Relaxed structures: Ga2Al3P5

In Ga2Al3P5, one P atom in 15 (site 5 of 5) was replaced by O or Si. All runs used one cell of 30 atoms, in which the atoms and the lattice relaxed.

Ga2Al3P5 (Cm), relaxed in r2SCAN (VASP):
{"group": "Cm", "cell": {"a": 6.694, "b": 3.865, "c": 15.92, "beta": 98.05}, "sites": [["Al", "2a", 0.1001, 0.5, 0.8005], ["Al", "2a", 0.2, 0, 0.6], ["Al", "2a", 0.2999, 0.5, 0.3997], ["Ga", "2a", 0.0003, 0, 0.0004], ["Ga", "2a", 0.3998, 0, 0.1996], ["P", "2a", 0.0501, 0.5, 0.6502], ["P", "2a", 0.1499, 0, 0.4497], ["P", "2a", 0.2498, 0.5, 0.2497], ["P", "2a", 0.3501, 0, 0.0501], ["P", "2a", 0.45, 0.5, 0.8502]]}

Ga2Al3P5 (Cm), relaxed in PBEsol (VASP):
{"group": "Cm", "cell": {"a": 6.686, "b": 3.861, "c": 15.904, "beta": 98.05}, "sites": [["Al", "2a", 0.1002, 0.5, 0.8008], ["Al", "2a", 0.2, 0, 0.5999], ["Al", "2a", 0.2998, 0.5, 0.3993], ["Ga", "2a", 0.0002, 0, 0.0007], ["Ga", "2a", 0.3998, 0, 0.1995], ["P", "2a", 0.0502, 0.5, 0.6503], ["P", "2a", 0.1499, 0, 0.4495], ["P", "2a", 0.2496, 0.5, 0.2491], ["P", "2a", 0.3501, 0, 0.0501], ["P", "2a", 0.4502, 0.5, 0.8508]]}

O substituting for P (site 5 of 5) in Ga2Al3P5 (Cm), 1 in 15, spin-polarized, relaxed in r2SCAN (VASP):
30
Lattice="-0.0002 6.5842 -0.0016 5.7018 3.2919 -0.0032 -1.894 -1.0935 -15.8737" pbc="T T T"
Ga 0.008 2.199 -15.864
Ga 1.908 5.491 -15.866
P 0.002 2.195 -13.488
P 1.901 5.488 -13.49
O 3.801 2.194 -12.881
Al 2.154 1.244 -12.718
Al 3.801 4.097 -12.725
Al -0.253 4.536 -12.723
P 1.909 1.102 -10.369
P -0.005 4.393 -10.372
P 3.802 4.383 -10.374
Al -0.001 0 -9.546
Al 1.904 3.293 -9.542
Al 3.803 6.586 -9.544
P 0.007 0.004 -7.183
P 1.897 3.296 -7.177
P 3.803 6.579 -7.178
Al 0.002 2.193 -6.353
Al 3.806 2.197 -6.369
Al 1.9 5.489 -6.354
P 0.006 2.192 -3.992
P 3.816 2.203 -4.005
P 1.901 5.493 -3.994
Ga 1.917 1.107 -3.186
Ga 0.005 4.387 -3.179
Ga 3.802 4.395 -3.181
P 1.915 1.106 -0.827
P 0.001 4.38 -0.821
P 3.794 4.395 -0.822
Ga 0.007 0.004 -0.077

O substituting for P (site 5 of 5) in Ga2Al3P5 (Cm), 1 in 15, spin-polarized, relaxed in PBEsol (VASP):
30
Lattice="-0.0002 6.5839 -0.0017 5.7016 3.2918 -0.0034 -1.8936 -1.0932 -15.8004" pbc="T T T"
Ga 0.005 2.198 -15.77
Ga 1.906 5.49 -15.771
P 0.005 2.197 -13.417
P 1.905 5.489 -13.418
O 3.805 2.197 -12.904
Al 2.159 1.247 -12.692
Al 3.805 4.098 -12.696
Al -0.25 4.538 -12.694
P 1.913 1.104 -10.34
P -0.002 4.395 -10.342
P 3.805 4.384 -10.343
Al 0.003 0.002 -9.514
Al 1.907 3.294 -9.511
Al 3.806 6.588 -9.513
P 0.008 0.004 -7.149
P 1.896 3.296 -7.143
P 3.803 6.578 -7.145
Al 0.002 2.194 -6.317
Al 3.805 2.197 -6.337
Al 1.901 5.489 -6.319
P 0.003 2.192 -3.952
P 3.811 2.201 -3.969
P 1.9 5.49 -3.954
Ga 1.91 1.103 -3.155
Ga 3.802 4.39 -3.151
Ga 0.001 4.39 -3.15
P 1.911 1.103 -0.799
P -0.002 4.378 -0.794
P 3.79 4.393 -0.795
Ga 0.003 0.002 -0.067

Si substituting for P (site 5 of 5) in Ga2Al3P5 (Cm), 1 in 15, relaxed in r2SCAN (VASP):
30
Lattice="-0.0007 6.7062 0.0005 5.8066 3.3525 0.0011 -1.9378 -1.1188 -15.8382" pbc="T T T"
P -0.002 2.234 -13.483
Si 3.871 2.235 -13.491
P 1.933 5.588 -13.482
Al 1.906 1.1 -12.646
Al 0.025 4.453 -12.645
Al 3.868 4.502 -12.644
P 1.926 1.112 -10.268
P 0.012 4.464 -10.268
P 3.871 4.484 -10.267
Al -0.006 -0.003 -9.488
Al 1.942 3.349 -9.484
Al 3.871 6.713 -9.483
P -0.003 -0.001 -7.114
P 1.938 3.351 -7.109
P 3.871 6.709 -7.109
Al -0.001 2.234 -6.332
Al 3.872 2.236 -6.324
Al 1.934 5.589 -6.331
P -0.003 2.228 -3.966
P 3.874 2.237 -3.961
P 1.928 5.59 -3.965
Ga 1.938 1.119 -3.176
Ga -0.002 4.461 -3.177
Ga 3.861 4.474 -3.176
P 1.937 1.118 -0.823
P -0.001 4.467 -0.823
P 3.868 4.472 -0.823
Ga -0.002 -0.001 -0.015
Ga 1.935 3.352 -0.022
Ga 3.87 6.705 -0.021

Si substituting for P (site 5 of 5) in Ga2Al3P5 (Cm), 1 in 15, relaxed in PBEsol (VASP):
30
Lattice="-0.0015 6.6988 0.0006 5.7991 3.3481 0.0012 -1.9355 -1.1175 -15.8141" pbc="T T T"
P -0.003 2.231 -13.47
Si 3.866 2.232 -13.476
P 1.929 5.581 -13.469
Al 1.903 1.098 -12.631
Al 0.024 4.447 -12.63
Al 3.862 4.496 -12.63
P 1.923 1.11 -10.255
P 0.012 4.458 -10.254
P 3.866 4.48 -10.253
Al -0.007 -0.004 -9.474
Al 1.94 3.345 -9.468
Al 3.866 6.707 -9.468
P -0.003 -0.001 -7.101
P 1.937 3.347 -7.095
P 3.866 6.702 -7.094
Al 0 2.231 -6.318
Al 3.868 2.233 -6.308
Al 1.931 5.583 -6.318
P -0.002 2.225 -3.952
P 1.924 5.584 -3.951
P 3.87 2.234 -3.945
Ga 1.937 1.118 -3.169
Ga -0.002 4.455 -3.17
Ga 3.856 4.47 -3.169
P 1.933 1.116 -0.821
P -0.002 4.463 -0.822
P 3.862 4.465 -0.821
Ga -0.003 -0.002 -0.023
Ga 1.931 3.347 -0.026
Ga 3.863 6.697 -0.025
